Relaxed structures: Al3N2As

One point defect at a time was put into Al3N2As: N vacancy (site 1 of 4); As vacancy (site 2 of 2); Al interstitial. The perfect cell has 48 atoms. Its lattice was held, and the atoms relaxed.

A neutral N vacancy (site 1 of 4) in Al3N2As (P3m1), 48-atom cell, relaxed in r2SCAN:
{"group": "P3m1", "cell": {"a": 6.745, "c": 16.828}, "sites": [["Al", "1b", "1/3", "2/3", 0.2142], ["Al", "1b", "1/3", "2/3", 0.5379], ["Al", "1b", "1/3", "2/3", 0.8222], ["Al", "1c", "2/3", "1/3", 0.3225], ["Al", "1c", "2/3", "1/3", 0.6806], ["Al", "1c", "2/3", "1/3", 0.9622], ["Al", "3d", 0.1621, 0.3243, 0.3173], ["Al", "3d", 0.1665, 0.333, 0.6807], ["Al", "3d", 0.1669, 0.3338, 0.9638], ["Al", "3d", 0.3282, 0.1641, 0.5385], ["Al", "3d", 0.3315, 0.1658, 0.1808], ["Al", "3d", 0.3332, 0.1666, 0.8221], ["As", "1c", "2/3", "1/3", 0.1079], ["As", "1c", "2/3", "1/3", 0.4691], ["As", "3d", 0.1673, 0.3347, 0.4643], ["As", "3d", 0.1764, 0.3528, 0.1111], ["N", "1b", "1/3", "2/3", 0.6509], ["N", "1b", "1/3", "2/3", 0.9342], ["N", "1c", "2/3", "1/3", 0.7932], ["N", "3d", 0.1667, 0.3335, 0.7929], ["N", "3d", 0.3333, 0.1667, 0.9346], ["N", "3d", 0.3334, 0.1667, 0.6516], ["N", "3d", 0.3339, 0.1669, 0.2927]]}

A neutral N vacancy (site 1 of 4) in Al3N2As (P3m1), 48-atom cell, relaxed in PBEsol:
{"group": "P3m1", "cell": {"a": 6.706, "c": 16.965}, "sites": [["Al", "1a", 0, 0, 0.21], ["Al", "1a", 0, 0, 0.5408], ["Al", "1a", 0, 0, 0.8223], ["Al", "1b", "1/3", "2/3", 0.324], ["Al", "1b", "1/3", "2/3", 0.6817], ["Al", "1b", "1/3", "2/3", 0.9593], ["Al", "3d", 0.0002, 0.5001, 0.8214], ["Al", "3d", 0.3339, 0.1669, 0.6822], ["Al", "3d", 0.334, 0.167, 0.3151], ["Al", "3d", 0.3341, 0.1671, 0.9614], ["Al", "3d", 0.5003, 0.0007, 0.1822], ["Al", "3d", 0.5094, 0.0188, 0.5424], ["As", "1b", "1/3", "2/3", 0.1052], ["As", "1b", "1/3", "2/3", 0.4742], ["As", "3d", 0.3148, 0.1574, 0.1081], ["As", "3d", 0.3281, 0.1641, 0.4612], ["N", "1a", 0, 0, 0.6525], ["N", "1a", 0, 0, 0.9339], ["N", "1b", "1/3", "2/3", 0.794], ["N", "3d", 0.0002, 0.5001, 0.9334], ["N", "3d", 0.0007, 0.5003, 0.6548], ["N", "3d", 0.0018, 0.5009, 0.2934], ["N", "3d", 0.3325, 0.1663, 0.7938]]}

A neutral As vacancy (site 2 of 2) in Al3N2As (P3m1), 48-atom cell, relaxed in r2SCAN:
{"group": "P3m1", "cell": {"a": 6.745, "c": 16.828}, "sites": [["Al", "1a", 0, 0, 0.3451], ["Al", "1a", 0, 0, 0.6784], ["Al", "1a", 0, 0, 0.958], ["Al", "1c", "2/3", "1/3", 0.1825], ["Al", "1c", "2/3", "1/3", 0.538], ["Al", "1c", "2/3", "1/3", 0.8188], ["Al", "3d", 0.0021, 0.5011, 0.327], ["Al", "3d", 0.0042, 0.5021, 0.6789], ["Al", "3d", 0.1371, 0.2742, 0.5378], ["Al", "3d", 0.1659, 0.3318, 0.1847], ["Al", "3d", 0.1664, 0.3328, 0.8183], ["Al", "3d", 0.5, 0, 0.9581], ["As", "1a", 0, 0, 0.1075], ["As", "3d", 0.0021, 0.5011, 0.1075], ["As", "3d", 0.0105, 0.5053, 0.4718], ["N", "1a", 0, 0, 0.7926], ["N", "1c", "2/3", "1/3", 0.2943], ["N", "1c", "2/3", "1/3", 0.6511], ["N", "1c", "2/3", "1/3", 0.9325], ["N", "3d", 0.1667, 0.3333, 0.9323], ["N", "3d", 0.1681, 0.3362, 0.6531], ["N", "3d", 0.1692, 0.3385, 0.2959], ["N", "3d", 0.5004, 0.0008, 0.7926]]}

A neutral As vacancy (site 2 of 2) in Al3N2As (P3m1), 48-atom cell, relaxed in PBEsol:
{"group": "P3m1", "cell": {"a": 6.706, "c": 16.965}, "sites": [["Al", "1a", 0, 0, 0.3463], ["Al", "1a", 0, 0, 0.6795], ["Al", "1a", 0, 0, 0.9565], ["Al", "1c", "2/3", "1/3", 0.1834], ["Al", "1c", "2/3", "1/3", 0.5392], ["Al", "1c", "2/3", "1/3", 0.8185], ["Al", "3d", 0, 0.5, 0.9573], ["Al", "3d", 0.0014, 0.5007, 0.3266], ["Al", "3d", 0.0039, 0.5019, 0.6787], ["Al", "3d", 0.1355, 0.271, 0.5384], ["Al", "3d", 0.1652, 0.3304, 0.1862], ["Al", "3d", 0.1667, 0.3335, 0.818], ["As", "1a", 0, 0, 0.1059], ["As", "3d", 0.0032, 0.5016, 0.1066], ["As", "3d", 0.0129, 0.5064, 0.4711], ["N", "1a", 0, 0, 0.7931], ["N", "1c", "2/3", "1/3", 0.2948], ["N", "1c", "2/3", "1/3", 0.6516], ["N", "1c", "2/3", "1/3", 0.9321], ["N", "3d", 0.1668, 0.3336, 0.9318], ["N", "3d", 0.1676, 0.3353, 0.6533], ["N", "3d", 0.168, 0.336, 0.2968], ["N", "3d", 0.5004, 0.0008, 0.7924]]}

A neutral Al interstitial in Al3N2As (P3m1), 48-atom cell, relaxed in r2SCAN:
49
Lattice="6.745 0 0 -3.3725 5.8414 0 0 0 16.8282" pbc="T T T"
Al 1.686 3.605 1.19
As -0.038 1.969 1.602
As 3.41 1.969 1.602
As -1.686 4.937 1.612
As 1.686 5.209 2.815
Al 1.686 1.022 2.967
Al -0.285 3.874 3.244
Al 3.657 3.874 3.244
Al 5.059 1.654 3.342
N 1.686 1.091 4.907
N 5.059 1.165 5.192
N -0.045 3.999 5.154
N 3.418 3.999 5.154
Al 1.686 5.004 5.26
Al -0.017 2.091 5.536
Al 3.389 2.091 5.536
Al -1.686 4.961 5.557
As 1.686 4.852 7.786
As -0.007 1.943 7.94
As 3.38 1.943 7.94
As -1.686 4.862 7.972
Al 5.059 0.896 9.064
Al 1.686 0.986 9.097
Al 0.06 3.911 9.078
Al 3.312 3.911 9.078
N 5.059 0.941 10.942
N 1.686 0.973 10.959
N 0.01 3.877 10.957
N 3.363 3.877 10.957
Al -1.686 4.863 11.341
Al -0.005 1.923 11.372
Al 3.377 1.923 11.372
Al 1.686 4.845 11.405
N -0.011 1.905 13.228
N 3.383 1.905 13.228
N -1.686 4.863 13.186
N 1.686 4.827 13.267
Al -0.043 3.857 13.629
Al 3.415 3.857 13.629
Al 1.686 0.942 13.652
Al 5.059 0.938 13.675
N 1.686 0.944 15.526
N 5.059 0.909 15.544
N -0.09 3.834 15.469
N 3.462 3.834 15.469
Al -0.016 1.906 15.938
Al 3.388 1.906 15.938
Al 1.686 4.767 15.862
Al -1.686 4.831 15.958

A neutral Al interstitial in Al3N2As (P3m1), 48-atom cell, relaxed in PBEsol:
49
Lattice="6.7065 0 0 -3.3532 5.808 0 0 0 16.9648" pbc="T T T"
Al 1.677 3.545 1.18
As -0.065 1.911 1.594
As 3.418 1.911 1.594
As -1.677 4.886 1.6
As 1.677 5.191 2.8
Al 1.677 1.021 2.999
Al -0.27 3.843 3.275
Al 3.623 3.843 3.275
Al 5.03 1.658 3.401
N 1.677 1.104 4.948
N -0.04 4 5.198
N 3.394 4 5.198
N 5.03 1.159 5.25
Al 1.677 4.992 5.267
Al -0.002 2.091 5.569
Al 3.355 2.091 5.569
Al -1.677 4.969 5.583
As 1.677 4.806 7.801
As -0.015 1.926 7.99
As 3.369 1.926 7.99
As -1.677 4.818 8.016
Al 5.03 0.858 9.164
Al 1.677 0.972 9.193
Al 0.073 3.89 9.182
Al 3.28 3.89 9.182
N 5.03 0.933 11.044
N 1.677 0.966 11.059
N 0.009 3.855 11.062
N 3.344 3.855 11.062
Al -1.677 4.835 11.446
Al -0.007 1.912 11.473
Al 3.36 1.912 11.473
Al 1.677 4.818 11.513
N -0.009 1.897 13.341
N 3.363 1.897 13.341
N -1.677 4.839 13.302
N 1.677 4.801 13.381
Al -0.038 3.839 13.743
Al 3.392 3.839 13.743
Al 1.677 0.942 13.766
Al 5.03 0.934 13.791
N -0.08 3.821 15.594
N 3.434 3.821 15.594
N 1.677 0.944 15.65
N 5.03 0.908 15.669
Al 1.677 4.747 15.998
Al -0.012 1.903 16.063
Al 3.366 1.903 16.063
Al -1.677 4.811 16.072
